Relaxed structures: Pt5S2Se8

One point defect at a time was put into Pt5S2Se8: Se-on-S antisite; Pt-on-Se antisite (site 2 of 4). The perfect cell has 45 atoms. Its lattice was held, and the atoms relaxed.

A neutral Se-on-S antisite in Pt5S2Se8 (P-3m1), 45-atom cell, relaxed in PBE+D3(BJ):
{"group": "P31m", "cell": {"a": 6.463, "c": 23.911}, "sites": [["Pt", "3c", 0, 0.3327, 0.3051], ["Pt", "3c", 0, 0.3333, 0.1015], ["Pt", "3c", 0, 0.3334, 0.8979], ["Pt", "3c", 0, 0.3335, 0.6943], ["Pt", "3c", 0, 0.3376, 0.5017], ["S", "2b", "1/3", "2/3", 0.4541], ["S", "3c", 0, 0.6713, 0.5495], ["Se", "1a", 0, 0, 0.0472], ["Se", "1a", 0, 0, 0.2506], ["Se", "1a", 0, 0, 0.4488], ["Se", "1a", 0, 0, 0.6402], ["Se", "1a", 0, 0, 0.8436], ["Se", "2b", "1/3", "2/3", 0.0472], ["Se", "2b", "1/3", "2/3", 0.251], ["Se", "2b", "1/3", "2/3", 0.64], ["Se", "2b", "1/3", "2/3", 0.8435], ["Se", "3c", 0, 0.666, 0.3595], ["Se", "3c", 0, 0.6667, 0.9522], ["Se", "3c", 0, 0.6668, 0.1558], ["Se", "3c", 0, 0.667, 0.7485]]}

A neutral Pt-on-Se antisite (site 2 of 4) in Pt5S2Se8 (P-3m1), 45-atom cell, relaxed in PBE+D3(BJ):
{"group": "P31m", "cell": {"a": 6.463, "c": 23.911}, "sites": [["Pt", "1a", 0, 0, 0.761], ["Pt", "3c", 0, 0.6651, 0.8956], ["Pt", "3c", 0, 0.6663, 0.5013], ["Pt", "3c", 0, 0.6667, 0.3066], ["Pt", "3c", 0, 0.6667, 0.1006], ["Pt", "3c", 0, 0.6693, 0.6956], ["S", "1a", 0, 0, 0.5498], ["S", "2b", "1/3", "2/3", 0.5487], ["S", "3c", 0, 0.332, 0.4539], ["Se", "1a", 0, 0, 0.1551], ["Se", "1a", 0, 0, 0.3612], ["Se", "1a", 0, 0, 0.9494], ["Se", "2b", "1/3", "2/3", 0.1549], ["Se", "2b", "1/3", "2/3", 0.3608], ["Se", "2b", "1/3", "2/3", 0.7491], ["Se", "2b", "1/3", "2/3", 0.9491], ["Se", "3c", 0, 0.3159, 0.8385], ["Se", "3c", 0, 0.3276, 0.6425], ["Se", "3c", 0, 0.3321, 0.046], ["Se", "3c", 0, 0.3328, 0.2522]]}
